Computed properties of Hf2Cr3Mn (R-3m)

The starting structure is a calculated one from the Alexandria database (agm005846848).

Our DFT code relaxed the cell in r2SCAN, with our DFT code's soft PAW datasets, plane waves to 500 eV, Gaussian smearing of 0.1 eV. A copy was also relaxed with the hybrid HSE06 (our DFT code), PBEsol (our DFT code) and the machine-learned potential PET-OMat-S.

Computing times, on virtual CPUs of a shared AMD EPYC server
Method | k-points | One run
r2SCAN (our DFT code) | 9×9×9 | 47 s on 1 CPU
r2SCAN (VASP) | 9×9×9 | not given
PBEsol (our DFT code) | 9×9×9 | 41 s on 1 CPU
r2SCAN+rVV10 (our DFT code) | 9×9×9 | 40 s on 1 CPU
HISS (our DFT code) | 7×7×7 | 49 s on 4 CPUs
HSE06 (our DFT code) | 7×7×7 | 50 s on 4 CPUs
PET-OMat-S | n/a | under 1 s on 1 CPU
One run is the wall time to compute the 6-atom cell from scratch, at fixed geometry with those k-points, plus any analysis of its bands, orbitals and charges, which differs between methods.

The properties listed below are for a state with no moment on Cr or Mn. The formation energy's elemental references include antiferromagnetic fcc Mn. HSE06 tends to make a metal's bands too wide and its moments too large, so a GGA is often nearer to measurement. The density of states is a broadened average over interpolated bands, and can be 20% or more from the value at the Fermi level itself. A review of the runs doubts the formation energy from r2SCAN (our DFT code), r2SCAN+rVV10 (our DFT code) and HSE06 (our DFT code), as the reference from which the result counts may be unsound.

Trigonal, R-3m (No. 166, hexagonal axes), with a = 4.962 Å, c = 12.152 Å
Cr 9d (0, 1/2, 1/2)
Mn 3a (0, 0, 0)
Hf 6c (0, 0, 0.3746)

Property | r2SCAN | HSE06 | PBEsol | PET-OMat-S
Formation energy (eV/atom) | 0.063 | 0.778 | −0.164 | −0.167
Volume per atom (Å³) | 14.40 | 14.23 | 14.12 | 14.62
Bulk modulus (GPa) | n/a | 219 | 212 | 186
Density of states at E_F (states/eV per atom) | 0.58 | 0.40 | 0.69 | n/a
Shear modulus (GPa) | n/a | n/a | 76 | 63
Debye temperature from elasticity (K) | n/a | n/a | 360 | 332
Highest phonon at Γ (cm⁻¹) | 353 | 352 | 362 | 345

It has no band gap in r2SCAN, and the states at the Fermi level are mainly Cr d and Mn d. It has none in HISS or HSE06 either.

At 0 K, r2SCAN finds no imaginary vibration at the zone centre. In r2SCAN it is unstable against its elements.